Crystal record: Fe6Sn2GeSi3 (P-6m2)

This crystal was derived from Fe2GeSi (P-6m2; itself made from FeGe by substitution) by replacing 66.7% of the Ge by Sn in an ordered pattern.

PBEsol: plane-wave DFT (VASP), gave the structure
PET-OMat-S: machine-learned potential, relaxed for itself

Computing times, on virtual CPUs of a shared server
Method | k-points | One run
PBEsol (VASP) | 7×7×4 | 1.9 min on 6 CPUs
PET-OMat-S | n/a | under 1 s on 1 CPU
One run is the wall time to compute the 12-atom cell from scratch, at fixed geometry with those k-points, plus any analysis of its bands, orbitals and charges, which differs between methods.

The density of states is a broadened average over interpolated bands, and can be 20% or more from the value at the Fermi level itself. The spins were started parallel, and another order may lie lower.

Hexagonal, P-6m2 (No. 187), with a = 5.082 Å, c = 7.475 Å
Si 1c (1/3, 2/3, 0), 1e (2/3, 1/3, 0), 1d (1/3, 2/3, 1/2)
Fe 6n (0.0028, 0.5014, 0.247)
Sn 2g (0, 0, 0.247)
Ge 1f (2/3, 1/3, 1/2)

Property | PBEsol | PET-OMat-S
Formation energy (eV/atom) | −0.270 | −0.158
Spin moment per atom (μB) | 0.52 | n/a
Volume per atom (Å³) | 13.93 | 14.46
Bulk modulus (GPa) | n/a | 128
Density of states within 0.4 eV of E_F (states/eV per atom) | 0.91 | n/a

It has no band gap in PBEsol, and the states at the Fermi level are mainly Fe d.

At 0 K, PET-OMat-S finds no imaginary vibration in a supercell of 48 atoms.